Triclinic W2Rh2CoAl5 from first principles

W2Rh2CoAl5 was derived from Ru2Rh2CoAl5 (C2/m; itself made from RuAl by substitution) by replacing Ru by W, then rearranging the Co and Rh atoms into a pattern of space group P1.

Structure relaxed by r2SCAN in our DFT code. Also run on that structure: the hybrid HSE06 (our DFT code).

Computing times, on virtual CPUs of a shared AMD EPYC server
Method | k-points | One run
r2SCAN (our DFT code) | 6×5×5 | 3.8 min on 2 CPUs
r2SCAN (VASP) | 6×5×5 | not given
r2SCAN+rVV10 (our DFT code) | 6×5×5 | 2.2 min on 2 CPUs
HSE06 (our DFT code) | 6×5×5 | 2.6 min on 12 CPUs
One run is the wall time to compute the 20-atom cell from scratch, at fixed geometry with those k-points, plus any analysis of its bands, orbitals and charges, which differs between methods.

The properties listed below are for a state with no moment on Co. HSE06 tends to make a metal's bands too wide and its moments too large, so a GGA is often nearer to measurement. The density of states is a broadened average over interpolated bands, and can be 20% or more from the value at the Fermi level itself. The k-mesh alone can make changes of about 3% in the density of states, so its trend here is hardly resolved.

The crystal is triclinic (P1). Its primitive cell in fractional coordinates:
a, b, c = 6.736, 6.736, 6.854 Å; α, β, γ = 91.32°, 114.15°, 77.54°
Al 0.7457 0.9219 0.6247
Al 0.2312 0.4319 0.6194
Al 0.2623 0.0711 0.38
Al 0.7687 0.5729 0.3948
Al 0.7422 0.1514 0.165
Al 0.2313 0.6578 0.1615
Al 0.244 0.2512 0.9972
Al 0.7554 0.7507 0.9953
Al 0.2525 0.8457 0.8323
Al 0.7678 0.3451 0.8326
Co 0.0001 0 0.9992
Co 0.9954 0.5952 0.7999
Rh 0.4995 0.5005 0.0003
Rh 0.493 0.0949 0.7955
Rh 0.5073 0.9044 0.2018
Rh 0.005 0.4052 0.2026
W 0.4661 0.6772 0.5786
W 0.9655 0.1781 0.5804
W 0.5337 0.3223 0.4214
W 0.0332 0.8224 0.4175

Method | Formation energy (eV/atom) | Volume per atom (Å³) | Density of states within 0.4 eV of E_F (states/eV per atom)
r2SCAN | −0.473 | 13.82 | 0.41
HSE06 | n/a | n/a | 0.30

It has no band gap in r2SCAN, and the states at the Fermi level are mainly W d, Co d and Rh d. It has none in HSE06 either.

At 0 K, the machine-learned potential PET-OMat-S finds no imaginary vibration at the zone centre.